Relaxed structures: ScAlO3

A uniaxial stress strained ScAlO3 along [0001]. Positive strain is tensile. The atoms and the rest of the lattice relaxed, so that the only stress is the imposed one.

ScAlO3 (R32), +0.5% uniaxial strain along [0001], relaxed in PBEsol (Quantum ESPRESSO):
{"group": "R32", "cell": {"a": 5.058, "c": 13.636}, "sites": [["Al", "6c", 0, 0, 0.3972], ["O", "9d", 0, 0.6728, 0], ["O", "9e", 0, 0.2817, 0.5], ["Sc", "6c", 0, 0, 0.1058]]}

ScAlO3 (R32), +1% uniaxial strain along [0001], relaxed in PBEsol (Quantum ESPRESSO):
{"group": "R32", "cell": {"a": 5.052, "c": 13.703}, "sites": [["Al", "6c", 0, 0, 0.3973], ["O", "9d", 0, 0.6727, 0], ["O", "9e", 0, 0.282, 0.5], ["Sc", "6c", 0, 0, 0.1055]]}

ScAlO3 (R32), +1.5% uniaxial strain along [0001], relaxed in PBEsol (Quantum ESPRESSO):
{"group": "R32", "cell": {"a": 5.046, "c": 13.771}, "sites": [["Al", "6c", 0, 0, 0.3974], ["O", "9d", 0, 0.6726, 0], ["O", "9e", 0, 0.2823, 0.5], ["Sc", "6c", 0, 0, 0.1051]]}

ScAlO3 (R32), +1.5% uniaxial strain along [0001], other dimensions held, relaxed in PBEsol (Quantum ESPRESSO):
{"group": "R32", "cell": {"a": 5.064, "c": 13.771}, "sites": [["Al", "6c", 0, 0, 0.3974], ["O", "9d", 0, 0.6728, 0], ["O", "9e", 0, 0.2821, 0.5], ["Sc", "6c", 0, 0, 0.1053]]}
